Trigonal BaAg4Sb2 from first principles

This crystal was derived from SrAg4Sb2 (R-3m) by replacing Sr by Ba.

How was it computed?
We optimised the atoms and lattice with plane-wave PBEsol in our DFT code, keeping the symmetry. For comparison we relaxed it with the hybrid HSE06 (our DFT code), the machine-learned potential MACE-MPA-0 and r2SCAN (our DFT code).

Computing times, on virtual CPUs of a shared AMD EPYC server
Method | k-points | One run
PBEsol (our DFT code) | 9×9×9 | 74 s on 1 CPU
r2SCAN (our DFT code) | 9×9×9 | 50 s on 1 CPU
OFR2 (VASP) | 9×9×9 | not given
HSE06 (our DFT code) | 7×7×7 | 36 s on 8 CPUs
MACE-MPA-0 | n/a | under 1 s on 1 CPU
One run is the wall time to compute the 7-atom cell from scratch, at fixed geometry with those k-points, plus any analysis of its bands, orbitals and charges, which differs between methods.

HSE06 tends to make a metal's bands too wide and its moments too large, so a GGA is often nearer to measurement. The density of states is a broadened average over interpolated bands, and can be 20% or more from the value at the Fermi level itself.

What does the calculation predict?
Property | Method and value
Formation energy (eV/atom) | PBEsol gives −0.340, HSE06 gives −0.428, MACE-MPA-0 gives −0.324, r2SCAN gives −0.393
Volume per atom (Å³) | PBEsol gives 23.63, HSE06 gives 25.03, MACE-MPA-0 gives 25.16, r2SCAN gives 24.85
Bulk modulus (GPa) | HSE06 gives 52, MACE-MPA-0 gives 46
Density of states at E_F (states/eV per atom) | PBEsol gives 0.18, HSE06 gives 0.10, r2SCAN gives 0.13
Shear modulus (GPa) | HSE06 gives 17, MACE-MPA-0 gives 10
Debye temperature from elasticity (K) | HSE06 gives 172, MACE-MPA-0 gives 129

It has no band gap in PBEsol. It has none in HSE06 either.

What is known of its stability?
At 0 K, PBEsol finds almost no stiffness against one strain, though PBEsol in the program VASP finds no imaginary vibration at the zone centre.

Where are the atoms?
data_BaAg4Sb2
_symmetry_space_group_name_H-M 'R-3m'
_symmetry_Int_Tables_number 166
_cell_length_a 4.708
_cell_length_b 4.708
_cell_length_c 25.846
_cell_angle_alpha 90
_cell_angle_beta 90
_cell_angle_gamma 120
loop_
_atom_site_label
_atom_site_fract_x
_atom_site_fract_y
_atom_site_fract_z
Ba1 0 0 0
Ag1 0 0 0.1424
Ag2 0 0 0.4393
Sb1 0 0 0.2508